Relaxed structures: Hf6AlAs2

Films of Hf6AlAs2 with (10-10) faces were cut to different thicknesses. Each has the bulk's composition, and bare surfaces. Indices refer to the conventional cell of the ordered crystal (P-62m). The in-plane lattice was held at the bulk's, and all atoms relaxed.

The (10-10) surface of Hf6AlAs2 (P-62m), 6.3 Å film, relaxed in r2SCAN:
9
Lattice="7.2481 0 0 0 3.8493 0 0 0 18.1141" pbc="T T F"
Hf 1.988 0 6.79
As 7.219 1.925 7.047
Hf 4.532 1.925 7.323
Al 3.813 0 9.057
Hf 6.629 0 9.057
Hf 1.944 1.925 9.057
Hf 4.532 1.925 10.792
As 7.219 1.925 11.067
Hf 1.988 0 11.324

The (10-10) surface of Hf6AlAs2 (P-62m), 6.3 Å film, relaxed in PBEsol:
9
Lattice="7.2176 0 0 0 3.7961 0 0 0 18.1141" pbc="T T F"
Hf 1.987 0 6.798
As 7.186 1.898 7.061
Hf 4.513 1.898 7.308
Al 3.804 0 9.057
Hf 6.593 0 9.057
Hf 1.927 1.898 9.057
Hf 4.513 1.898 10.806
As 7.186 1.898 11.054
Hf 1.987 0 11.316

The (10-10) surface of Hf6AlAs2 (P-62m), 12.5 Å film, relaxed in r2SCAN:
18
Lattice="7.2481 0 0 0 3.8493 0 0 0 24.3647" pbc="T T F"
Hf 1.969 0 6.748
As 7.206 1.925 7.052
Hf 4.519 1.925 7.297
Al 3.72 0 8.976
Hf 6.604 0 9.061
Hf 1.861 1.925 9.081
Hf 4.542 1.925 10.632
As 0.018 1.925 11.135
Hf 2.176 0 11.613
Hf 5.8 0 12.752
As 3.642 1.925 13.23
Hf 0.918 1.925 13.732
Hf 2.98 0 15.304
Hf 5.485 1.925 15.284
Al 0.096 0 15.388
Hf 0.895 1.925 17.068
As 3.582 1.925 17.312
Hf 5.593 0 17.616

The (10-10) surface of Hf6AlAs2 (P-62m), 12.5 Å film, relaxed in PBEsol:
18
Lattice="7.2176 0 0 0 3.7961 0 0 0 24.3647" pbc="T T F"
Hf 1.976 0 6.767
As 7.175 1.898 7.078
Hf 4.506 1.898 7.303
Al 3.705 0 8.992
Hf 6.575 0 9.083
Hf 1.838 1.898 9.089
Hf 4.527 1.898 10.652
As 0.018 1.898 11.138
Hf 2.16 0 11.624
Hf 5.769 0 12.74
As 3.626 1.898 13.227
Hf 0.918 1.898 13.713
Hf 2.966 0 15.282
Hf 5.447 1.898 15.276
Al 0.096 0 15.373
Hf 0.897 1.898 17.062
As 3.566 1.898 17.286
Hf 5.585 0 17.597

The (10-10) surface of Hf6AlAs2 (P-62m), 18.8 Å film, relaxed in r2SCAN:
27
Lattice="7.2481 0 0 0 3.8493 0 0 0 30.6154" pbc="T T F"
Hf 1.953 0 6.734
As 7.194 1.925 7.041
Hf 4.504 1.925 7.282
Al 3.709 0 8.958
Hf 6.595 0 9.053
Hf 1.853 1.925 9.069
Hf 4.535 1.925 10.608
As 0.007 1.925 11.129
Hf 2.172 0 11.591
Hf 5.786 0 12.736
As 3.648 1.925 13.215
Hf 0.936 1.925 13.726
Al 0.02 0 15.308
Hf 2.981 0 15.308
Hf 5.441 1.925 15.308
Hf 0.936 1.925 16.889
As 3.648 1.925 17.4
Hf 5.786 0 17.879
Hf 2.172 0 19.024
As 0.007 1.925 19.487
Hf 4.535 1.925 20.007
Hf 1.853 1.925 21.546
Hf 6.595 0 21.562
Al 3.709 0 21.657
Hf 4.504 1.925 23.333
As 7.194 1.925 23.574
Hf 1.953 0 23.881

The (10-10) surface of Hf6AlAs2 (P-62m), 18.8 Å film, relaxed in PBEsol:
27
Lattice="7.2176 0 0 0 3.7961 0 0 0 30.6154" pbc="T T F"
Hf 1.963 0 6.768
As 7.164 1.898 7.08
Hf 4.494 1.898 7.305
Al 3.693 0 8.99
Hf 6.566 0 9.087
Hf 1.83 1.898 9.09
Hf 4.522 1.898 10.644
As 0.008 1.898 11.145
Hf 2.156 0 11.616
Hf 5.755 0 12.741
As 3.629 1.898 13.227
Hf 0.935 1.898 13.717
Al 0.022 0 15.308
Hf 2.974 0 15.308
Hf 5.404 1.898 15.308
Hf 0.935 1.898 16.898
As 3.629 1.898 17.388
Hf 5.755 0 17.874
Hf 2.156 0 19
As 0.008 1.898 19.471
Hf 4.522 1.898 19.971
Hf 6.566 0 21.528
Hf 1.83 1.898 21.525
Al 3.693 0 21.625
Hf 4.494 1.898 23.311
As 7.164 1.898 23.536
Hf 1.963 0 23.847
